Computed properties of VIr4Ni3 (I4/mmm)

VIr4Ni3 was modelled from VPt4Ni3 (I4/mmm) by replacing Pt by Ir.

Method
Structure relaxed by r2SCAN in a DFT program. Relaxed separately: the hybrid HSE06 and PBEsol.

Computing times, on virtual CPUs of a shared AMD EPYC server
Method | k-points | One run
r2SCAN | 9×9×9 | 55 s on 1 CPU
PBEsol | 9×9×9 | 40 s on 1 CPU
r2SCAN+rVV10 | 9×9×9 | 39 s on 1 CPU
HSE06 | 7×7×7 | 1.7 min on 6 CPUs
PBEsol+DMFT (w2dynamics) | 10×10×10 | not given
One run is the wall time to compute the 8-atom cell from scratch, at fixed geometry with those k-points, plus any analysis of its bands, orbitals and charges, which differs between methods. DMFT's k-points and times are for primitive cells, which can have fewer atoms, and one run covers its bands and all the iterations of its loop.

The properties listed below are for a state with no moment on Ni. HSE06 tends to make a metal's bands too wide and its moments too large, so a GGA is often nearer to measurement. The density of states is a broadened average over interpolated bands, and can be 20% or more from the value at the Fermi level itself.

Structure
data_VIr4Ni3
_symmetry_space_group_name_H-M 'I4/mmm'
_symmetry_Int_Tables_number 139
_cell_length_a 3.788
_cell_length_b 3.788
_cell_length_c 14.147
_cell_angle_alpha 90
_cell_angle_beta 90
_cell_angle_gamma 90
loop_
_atom_site_label
_atom_site_fract_x
_atom_site_fract_y
_atom_site_fract_z
V1 0 0 0
Ni1 0 0 0.5
Ni2 0 0 0.2543
Ir1 0 0.5 0.1247

Stability
At 0 K, PBEsol finds no imaginary vibration at the zone centre, though the machine-learned potential SevenNet-l3i5 finds it unstable, with imaginary vibration in a supercell of 32 atoms (down to 66i cm⁻¹).

Properties
Property | Method and value
Formation energy (eV/atom) | r2SCAN gives −0.181, HSE06 gives −0.143, PBEsol gives −0.171
Volume per atom (Å³) | r2SCAN gives 12.69, HSE06 gives 12.52, PBEsol gives 12.55
Bulk modulus (GPa) | r2SCAN gives 299, HSE06 gives 309, PBEsol gives 306
Density of states at E_F (states/eV per atom) | r2SCAN gives 1.05, HSE06 gives 0.59, PBEsol gives 1.17
Shear modulus (GPa) | r2SCAN gives 145, HSE06 gives 159, PBEsol gives 150
Debye temperature from elasticity (K) | r2SCAN gives 425, HSE06 gives 443, PBEsol gives 432

It has no band gap in r2SCAN, and the states at the Fermi level are mainly Ir d and Ni d. It has none in HSE06 either. The machine-learned potential SevenNet-l3i5 disagrees on the shear modulus, giving 102 GPa. Dynamical mean-field theory (PBEsol+DMFT in w2dynamics; U = 8.5 eV and J = 0.93 eV on Ni d; U = 4.9 eV and J = 0.64 eV on V d) describes the paramagnet at 600 K. Such results depend on U and J. The paramagnet is a Fermi liquid. It has a mass enhancement of 1.2 and no large unscreened d moment.